Relaxed structures: Cr4GeC2As

Films of Cr4GeC2As with (11-20) faces were cut to different thicknesses. Each has the bulk's composition, and bare surfaces. The in-plane lattice was held at the bulk's, and all atoms relaxed.

The (11-20) surface of Cr4GeC2As (P-6m2), 4.4 Å film, spin-polarized, relaxed in PBEsol:
24
Lattice="11.6636 0 0 0 5.0818 0 0 0 15.9356" pbc="T T F"
As 5.832 1.065 6.122
C 3.015 4.232 6.516
C 8.648 4.232 6.516
Ge 0 2.284 6.635
Cr 4.114 2.721 6.708
Cr 7.55 2.721 6.708
Cr 1.957 0.665 6.782
Cr 9.706 0.665 6.782
Cr 4.153 0.087 7.968
Cr 7.511 0.087 7.968
C 3.049 1.724 7.968
C 8.615 1.724 7.968
Cr 1.981 3.372 7.968
Cr 9.683 3.372 7.968
As 5.832 3.55 7.968
Ge 0 4.818 7.968
Cr 1.957 0.665 9.153
Cr 9.706 0.665 9.153
Cr 4.114 2.721 9.228
Cr 7.55 2.721 9.228
Ge 0 2.284 9.301
C 3.015 4.232 9.419
C 8.648 4.232 9.419
As 5.832 1.065 9.813

The (11-20) surface of Cr4GeC2As (P-6m2), 5.9 Å film, spin-polarized, relaxed in PBEsol:
32
Lattice="11.6636 0 0 0 5.0818 0 0 0 17.4034" pbc="T T F"
As 5.832 1.019 6.102
C 2.998 4.219 6.511
C 8.665 4.219 6.511
Ge 0 2.362 6.638
Cr 1.943 0.697 6.688
Cr 9.72 0.697 6.688
Cr 4.087 2.679 6.7
Cr 7.577 2.679 6.7
C 2.994 1.709 7.939
C 8.67 1.709 7.939
Ge 0 4.924 7.899
Cr 4.057 0.036 7.974
Cr 7.606 0.036 7.974
Cr 1.983 3.395 7.978
Cr 9.68 3.395 7.978
As 5.832 3.493 7.992
Cr 1.983 0.854 9.426
Cr 9.68 0.854 9.426
As 5.832 0.952 9.412
Cr 4.057 2.577 9.43
Cr 7.606 2.577 9.43
Ge 0 2.383 9.504
C 2.994 4.25 9.464
C 8.67 4.25 9.464
Cr 4.087 0.138 10.703
Cr 7.577 0.138 10.703
Cr 1.943 3.238 10.716
Cr 9.72 3.238 10.716
Ge 0 4.903 10.766
C 2.998 1.678 10.892
C 8.665 1.678 10.892
As 5.832 3.56 11.302

The (11-20) surface of Cr4GeC2As (P-6m2), 7.3 Å film, spin-polarized, relaxed in PBEsol:
40
Lattice="11.6636 0 0 0 5.0818 0 0 0 18.8712" pbc="T T F"
As 5.832 1.075 6.189
C 2.945 4.233 6.483
C 8.719 4.233 6.483
Ge 0 2.34 6.554
Cr 1.935 0.716 6.711
Cr 9.728 0.716 6.711
Cr 3.974 2.667 6.682
Cr 7.69 2.667 6.682
As 5.832 3.44 7.856
Ge 0 4.971 7.925
C 2.993 1.701 7.986
C 8.671 1.701 7.986
Cr 1.96 3.402 8.018
Cr 9.704 3.402 8.018
Cr 4.017 5.075 7.986
Cr 7.647 5.075 7.986
Cr 1.963 0.841 9.436
As 5.832 0.844 9.436
Cr 9.7 0.841 9.436
Ge 0 2.504 9.436
Cr 4.061 2.571 9.436
Cr 7.602 2.571 9.436
C 2.99 4.25 9.436
C 8.673 4.25 9.436
C 2.993 1.701 10.885
C 8.671 1.701 10.885
Cr 1.96 3.402 10.853
Cr 9.704 3.402 10.853
Ge 0 4.971 10.946
Cr 4.017 5.075 10.885
Cr 7.647 5.075 10.885
As 5.832 3.44 11.015
Cr 1.935 0.716 12.161
Cr 9.728 0.716 12.161
Cr 3.974 2.667 12.189
Cr 7.69 2.667 12.189
Ge 0 2.34 12.317
C 2.945 4.233 12.388
C 8.719 4.233 12.388
As 5.832 1.075 12.682
